Cubic SrCaAuAs from first principles

SrCaAuAs was built from SrCaAuSb (F-43m) by replacing Sb by As.

Method
We optimised the atoms and lattice with plane-wave r2SCAN in VASP, keeping the symmetry. We then ran G0W0@HSE06 (VASP) on the result.

Computing times, on virtual CPUs of a shared Intel Xeon server
Method | k-points | One run
r2SCAN (VASP) | 6×6×6 | not given
MS2 (GPAW) | 6×6×6 | 76 s on 2 CPUs
TASK (GPAW) | 6×6×6 | 34 s on 2 CPUs
HSE06 (VASP) | 3×3×3 | not given
N12-SX (VASP) | 3×3×3 | not given
G0W0@HSE06 (VASP) | 4×4×4 | not given
evGW0@r2SCAN (VASP) | 4×4×4 | not given
One run is the wall time to compute the 4-atom cell from scratch, at fixed geometry with those k-points, plus any analysis of its bands, orbitals and charges, which differs between methods. Semilocal runs correct the energies, forces and stresses of HSE06 (VASP) and N12-SX (VASP) for a coarse k-mesh, and a single run's time leaves them out.

The G0W0@HSE06 gap is rough, as its basis and k-mesh aren't fully converged. A mobility here is the drift mobility that phonons alone allow, with no impurities, defects or alloy disorder; a Hall mobility can be 0.6 to 2 times that. It is from the Boltzmann equation at the r2SCAN geometry, with bands fitted to a separate HSE06 run and spin–orbit coupling added. The phonons and couplings are PBEsol's, as the program for them takes no meta-GGA. The phonons are adjusted to match the speeds of sound and zone-centre vibrations of r2SCAN (VASP), and PBEsol's permittivity is lowered by a rule tuned to measured ones. In tests with r2SCAN the mobility was 0.7 to 1.2 times the highest measured one for the purest crystals (Si, Ge, GaAs and InP). Across 33 crystals this ratio was typically 1.3, as it was with PBEsol, and between 0.8 and 5 in four cases out of five. A change of under about 10% can be numerical. For electrons, two kinds of valley lie so close in energy that HSE06's usual error could change the mobility greatly.

Structure
{"space_group": "F-43m (No. 216)", "abc_angstrom": [7.433, 7.433, 7.433], "angles": [90, 90, 90], "sites": [["Ca", "4b", 0, 0, 0.5], ["Sr", "4a", 0, 0, 0], ["As", "4d", 0.25, 0.25, 0.75], ["Au", "4c", 0.25, 0.25, 0.25]]}

Properties
Band gap (eV): r2SCAN gives 0.63, G0W0@HSE06 gives 0.81
Formation energy (eV/atom): r2SCAN gives −1.090
Volume per atom (Å³): r2SCAN gives 25.67
Electron mobility at 300 K (mean over directions), in cm²/(V s): r2SCAN gives 318

In r2SCAN the gap is indirect; the valence edge is mainly As p and Au s; the conduction edge is mainly Au p, Ca d and Sr d. The self-consistent evGW0@r2SCAN in the program VASP gives a band gap of 0.82 eV. LDA in the program GPAW disagrees on the band gap, giving 0.25 eV. PBEsol in the program Quantum ESPRESSO disagrees on the band gap, giving 0.29 eV.

Stability
At 0 K, r2SCAN finds no imaginary vibration at the zone centre.